Orthorhombic Cd4MgSe2Te3 from first principles

Cd4MgSe2Te3 was built from Cd4ZnSe2Te3 (Imm2; itself made from CdTe by substitution) by replacing Zn by Mg.

Structure relaxed by PBEsol in the program VASP. Also run on that structure: r2SCAN (VASP). Relaxed separately: the machine-learned potential PET-OMAD-S.

Computing times, on virtual CPUs of a shared server
Method | k-points | One run
PBEsol (VASP) | 5×5×5 | 3.9 min on 1 CPU
r2SCAN (VASP) | 5×5×5 | 29 min on 2 CPUs
PET-OMAD-S | n/a | under 1 s on 1 CPU
One run is the wall time to compute the 10-atom cell from scratch, at fixed geometry with those k-points, plus any analysis of its bands, orbitals and charges, which differs between methods.

Spin-orbit coupling is left out of the properties listed below, though the crystal holds Te.

Band gap (eV): PBEsol gives 0.77, r2SCAN gives 1.35
Formation energy (eV/atom): PBEsol gives −0.527, PET-OMAD-S gives −0.532
Volume per atom (Å³): PBEsol gives 31.56, PET-OMAD-S gives 31.51
Bulk modulus (GPa): PET-OMAD-S gives 43
Harmonic-mean electron mass (m_e): PBEsol gives 0.080
Harmonic-mean hole mass (m_e): PBEsol gives 0.20

In PBEsol the gap is direct; the valence edge is mainly Te p.

At 0 K, PET-OMAD-S finds no imaginary vibration in a supercell of 40 atoms.

data_Cd4MgSe2Te3
_symmetry_space_group_name_H-M 'Imm2'
_symmetry_Int_Tables_number 44
_cell_length_a 4.487
_cell_length_b 4.488
_cell_length_c 31.341
_cell_angle_alpha 90
_cell_angle_beta 90
_cell_angle_gamma 90
loop_
_atom_site_label
_atom_site_fract_x
_atom_site_fract_y
_atom_site_fract_z
Mg1 0 0 0.8031
Se1 0.5 0 0.4542
Se2 0.5 0 0.0454
Cd1 0 0 0.9998
Cd2 0 0 0.5913
Cd3 0 0 0.1976
Cd4 0 0 0.4083
Te1 0 0.5 0.1444
Te2 0.5 0 0.2511
Te3 0 0.5 0.355

Mg has 4 Te at 2.77 Å.